Relaxed structures: VMo3N4

In VMo3N4, one V atom in 4 was replaced by Ti or Mn. All runs used one cell of 32 atoms, in which the atoms and the lattice relaxed.

VMo3N4 (P-3m1), relaxed in PBEsol (Quantum ESPRESSO):
{"group": "P-3m1", "cell": {"a": 2.812, "c": 11.062}, "sites": [["Mo", "1b", 0, 0, 0.5], ["Mo", "2c", 0, 0, 0.2434], ["N", "2d", "1/3", "2/3", 0.6325], ["N", "2d", "1/3", "2/3", 0.8811], ["V", "1a", 0, 0, 0]]}

Ti substituting for V in VMo3N4 (P-3m1), 1 in 4, relaxed in PBEsol (Quantum ESPRESSO):
{"group": "P-3m1", "cell": {"a": 5.633, "c": 11.093}, "sites": [["Mo", "1b", 0, 0, 0.5], ["Mo", "2c", 0, 0, 0.2446], ["Mo", "3f", 0, 0.5, 0.5], ["Mo", "6i", 0.0007, 0.5003, 0.2443], ["N", "2d", "1/3", "2/3", 0.6324], ["N", "2d", "1/3", "2/3", 0.8808], ["N", "6i", 0.1667, 0.3334, 0.368], ["N", "6i", 0.1679, 0.3357, 0.1208], ["Ti", "1a", 0, 0, 0], ["V", "3e", 0, 0.5, 0]]}

Mn substituting for V in VMo3N4 (P-3m1), 1 in 4, relaxed in PBEsol (Quantum ESPRESSO) (doubtful):
{"group": "P-3m1", "cell": {"a": 5.623, "c": 11.021}, "sites": [["Mn", "1a", 0, 0, 0], ["Mo", "1b", 0, 0, 0.5], ["Mo", "2c", 0, 0, 0.2418], ["Mo", "3f", 0, 0.5, 0.5], ["Mo", "6i", 0.001, 0.5005, 0.2426], ["N", "2d", "1/3", "2/3", 0.6326], ["N", "2d", "1/3", "2/3", 0.8814], ["N", "6i", 0.1665, 0.3329, 0.3666], ["N", "6i", 0.1666, 0.3332, 0.1176], ["V", "3e", 0, 0.5, 0]]}
